Relaxed structures: YBi

Films of YBi with (001) faces were cut to different thicknesses. Each has the bulk's composition, and bare surfaces. The in-plane lattice was held at the bulk's, and all atoms relaxed.

The (001) surface of YBi (Fm-3m), 6.3 Å film, relaxed in PBE (VASP):
4
Lattice="4.4769 0 0 0 4.4769 0 0 0 16.1652" pbc="T T F"
Bi 0 0 6.279
Y 2.238 2.238 6.731
Y 0 0 9.435
Bi 2.238 2.238 9.887
